Relaxed structures: InGa2B2As5

In InGa2B2As5 at 1.5 GPa, every As atom was replaced by N, P or Sb. Each began in the structure of InGa2B2As5, and the atoms and the lattice relaxed at 1.5 GPa within its symmetry.

InGa2B2As5 (R3m), at 1.5 GPa, relaxed in HISS (our DFT code):
{"group": "R3m", "cell": {"a": 3.768, "c": 47.317}, "sites": [["As", "3a", 0, 0, 0.1434], ["As", "3a", 0, 0, 0.3496], ["As", "3a", 0, 0, 0.5473], ["As", "3a", 0, 0, 0.7534], ["As", "3a", 0, 0, 0.9599], ["B", "3a", 0, 0, 0.003], ["B", "3a", 0, 0, 0.7967], ["Ga", "3a", 0, 0, 0.1945], ["Ga", "3a", 0, 0, 0.4007], ["In", "3a", 0, 0, 0.6015]]}

InGa2B2As5 (R3m), at 1.5 GPa, relaxed in LDA (SIESTA):
{"group": "R3m", "cell": {"a": 3.765, "c": 47.296}, "sites": [["As", "3a", 0, 0, 0.1431], ["As", "3a", 0, 0, 0.3497], ["As", "3a", 0, 0, 0.547], ["As", "3a", 0, 0, 0.7535], ["As", "3a", 0, 0, 0.9603], ["B", "3a", 0, 0, 0.0035], ["B", "3a", 0, 0, 0.797], ["Ga", "3a", 0, 0, 0.1941], ["Ga", "3a", 0, 0, 0.4007], ["In", "3a", 0, 0, 0.6012]]}

InGa2B2N5 (R3m), at 1.5 GPa, relaxed in r2SCAN (our DFT code):
{"group": "R3m", "cell": {"a": 3.019, "c": 37.546}, "sites": [["B", "3a", 0, 0, 0.2058], ["B", "3a", 0, 0, 0.9972], ["Ga", "3a", 0, 0, 0.5988], ["Ga", "3a", 0, 0, 0.8074], ["In", "3a", 0, 0, 0.3977], ["N", "3a", 0, 0, 0.0362], ["N", "3a", 0, 0, 0.2452], ["N", "3a", 0, 0, 0.4537], ["N", "3a", 0, 0, 0.6497], ["N", "3a", 0, 0, 0.8583]]}

InGa2B2N5 (R3m), at 1.5 GPa, relaxed in PBEsol (our DFT code):
{"group": "R3m", "cell": {"a": 3.007, "c": 37.577}, "sites": [["B", "3a", 0, 0, 0.2056], ["B", "3a", 0, 0, 0.997], ["Ga", "3a", 0, 0, 0.5989], ["Ga", "3a", 0, 0, 0.8074], ["In", "3a", 0, 0, 0.3978], ["N", "3a", 0, 0, 0.0361], ["N", "3a", 0, 0, 0.2451], ["N", "3a", 0, 0, 0.4537], ["N", "3a", 0, 0, 0.6499], ["N", "3a", 0, 0, 0.8585]]}

InGa2B2N5 (R3m), at 1.5 GPa, relaxed in HSE06 (our DFT code):
{"group": "R3m", "cell": {"a": 3.012, "c": 37.446}, "sites": [["B", "3a", 0, 0, 0.2057], ["B", "3a", 0, 0, 0.9972], ["Ga", "3a", 0, 0, 0.5989], ["Ga", "3a", 0, 0, 0.8073], ["In", "3a", 0, 0, 0.3976], ["N", "3a", 0, 0, 0.0363], ["N", "3a", 0, 0, 0.2453], ["N", "3a", 0, 0, 0.4535], ["N", "3a", 0, 0, 0.6499], ["N", "3a", 0, 0, 0.8584]]}

InGa2B2N5 (R3m), at 1.5 GPa, relaxed in HISS (our DFT code):
{"group": "R3m", "cell": {"a": 2.995, "c": 37.209}, "sites": [["B", "3a", 0, 0, 0.0028], ["B", "3a", 0, 0, 0.7943], ["Ga", "3a", 0, 0, 0.1928], ["Ga", "3a", 0, 0, 0.4012], ["In", "3a", 0, 0, 0.6024], ["N", "3a", 0, 0, 0.1417], ["N", "3a", 0, 0, 0.3502], ["N", "3a", 0, 0, 0.5465], ["N", "3a", 0, 0, 0.7546], ["N", "3a", 0, 0, 0.9634]]}

InGa2B2P5 (R3m), at 1.5 GPa, relaxed in r2SCAN (our DFT code):
{"group": "R3m", "cell": {"a": 3.637, "c": 45.72}, "sites": [["B", "3a", 0, 0, 0.0033], ["B", "3a", 0, 0, 0.7964], ["Ga", "3a", 0, 0, 0.194], ["Ga", "3a", 0, 0, 0.4008], ["In", "3a", 0, 0, 0.6014], ["P", "3a", 0, 0, 0.1429], ["P", "3a", 0, 0, 0.3498], ["P", "3a", 0, 0, 0.5469], ["P", "3a", 0, 0, 0.7537], ["P", "3a", 0, 0, 0.9608]]}

InGa2B2P5 (R3m), at 1.5 GPa, relaxed in PBEsol (our DFT code):
{"group": "R3m", "cell": {"a": 3.613, "c": 45.634}, "sites": [["B", "3a", 0, 0, 0.0035], ["B", "3a", 0, 0, 0.7966], ["Ga", "3a", 0, 0, 0.1938], ["Ga", "3a", 0, 0, 0.4006], ["In", "3a", 0, 0, 0.6013], ["P", "3a", 0, 0, 0.1427], ["P", "3a", 0, 0, 0.3496], ["P", "3a", 0, 0, 0.547], ["P", "3a", 0, 0, 0.7539], ["P", "3a", 0, 0, 0.9611]]}

InGa2B2P5 (R3m), at 1.5 GPa, relaxed in HSE06 (our DFT code):
{"group": "R3m", "cell": {"a": 3.631, "c": 45.761}, "sites": [["B", "3a", 0, 0, 0.2035], ["B", "3a", 0, 0, 0.9967], ["Ga", "3a", 0, 0, 0.5993], ["Ga", "3a", 0, 0, 0.806], ["In", "3a", 0, 0, 0.3985], ["P", "3a", 0, 0, 0.0391], ["P", "3a", 0, 0, 0.2462], ["P", "3a", 0, 0, 0.4529], ["P", "3a", 0, 0, 0.6504], ["P", "3a", 0, 0, 0.8572]]}

InGa2B2P5 (R3m), at 1.5 GPa, relaxed in HISS (our DFT code):
{"group": "R3m", "cell": {"a": 3.615, "c": 45.509}, "sites": [["B", "3a", 0, 0, 0.2035], ["B", "3a", 0, 0, 0.9967], ["Ga", "3a", 0, 0, 0.5993], ["Ga", "3a", 0, 0, 0.8059], ["In", "3a", 0, 0, 0.3985], ["P", "3a", 0, 0, 0.0393], ["P", "3a", 0, 0, 0.2463], ["P", "3a", 0, 0, 0.4529], ["P", "3a", 0, 0, 0.6504], ["P", "3a", 0, 0, 0.8571]]}

InGa2B2Sb5 (R3m), at 1.5 GPa, relaxed in r2SCAN (our DFT code):
{"group": "R3m", "cell": {"a": 4.104, "c": 51.428}, "sites": [["B", "3a", 0, 0, 0.0035], ["B", "3a", 0, 0, 0.7974], ["Ga", "3a", 0, 0, 0.1945], ["Ga", "3a", 0, 0, 0.4007], ["In", "3a", 0, 0, 0.6009], ["Sb", "3a", 0, 0, 0.1436], ["Sb", "3a", 0, 0, 0.3498], ["Sb", "3a", 0, 0, 0.5471], ["Sb", "3a", 0, 0, 0.7531], ["Sb", "3a", 0, 0, 0.9594]]}

InGa2B2Sb5 (R3m), at 1.5 GPa, relaxed in PBEsol (our DFT code):
{"group": "R3m", "cell": {"a": 4.071, "c": 51.3}, "sites": [["B", "3a", 0, 0, 0.0037], ["B", "3a", 0, 0, 0.7975], ["Ga", "3a", 0, 0, 0.1943], ["Ga", "3a", 0, 0, 0.4006], ["In", "3a", 0, 0, 0.6008], ["Sb", "3a", 0, 0, 0.1434], ["Sb", "3a", 0, 0, 0.3497], ["Sb", "3a", 0, 0, 0.5472], ["Sb", "3a", 0, 0, 0.7533], ["Sb", "3a", 0, 0, 0.9597]]}

InGa2B2Sb5 (R3m), at 1.5 GPa, relaxed in HSE06 (our DFT code):
{"group": "R3m", "cell": {"a": 4.09, "c": 51.465}, "sites": [["B", "3a", 0, 0, 0.0033], ["B", "3a", 0, 0, 0.7971], ["Ga", "3a", 0, 0, 0.1947], ["Ga", "3a", 0, 0, 0.4005], ["In", "3a", 0, 0, 0.6011], ["Sb", "3a", 0, 0, 0.1437], ["Sb", "3a", 0, 0, 0.3496], ["Sb", "3a", 0, 0, 0.5474], ["Sb", "3a", 0, 0, 0.7531], ["Sb", "3a", 0, 0, 0.9594]]}

InGa2B2Sb5 (R3m), at 1.5 GPa, relaxed in HISS (our DFT code):
{"group": "R3m", "cell": {"a": 4.067, "c": 51.204}, "sites": [["B", "3a", 0, 0, 0.2029], ["B", "3a", 0, 0, 0.9973], ["Ga", "3a", 0, 0, 0.5994], ["Ga", "3a", 0, 0, 0.8049], ["In", "3a", 0, 0, 0.3987], ["Sb", "3a", 0, 0, 0.0412], ["Sb", "3a", 0, 0, 0.2469], ["Sb", "3a", 0, 0, 0.4524], ["Sb", "3a", 0, 0, 0.6503], ["Sb", "3a", 0, 0, 0.8559]]}

InGa2B2Sb5 (R3m), at 1.5 GPa, relaxed in LDA (SIESTA):
{"group": "R3m", "cell": {"a": 4.06, "c": 51.018}, "sites": [["B", "3a", 0, 0, 0.2024], ["B", "3a", 0, 0, 0.9964], ["Ga", "3a", 0, 0, 0.5995], ["Ga", "3a", 0, 0, 0.8055], ["In", "3a", 0, 0, 0.3992], ["Sb", "3a", 0, 0, 0.0406], ["Sb", "3a", 0, 0, 0.2468], ["Sb", "3a", 0, 0, 0.4528], ["Sb", "3a", 0, 0, 0.6503], ["Sb", "3a", 0, 0, 0.8565]]}
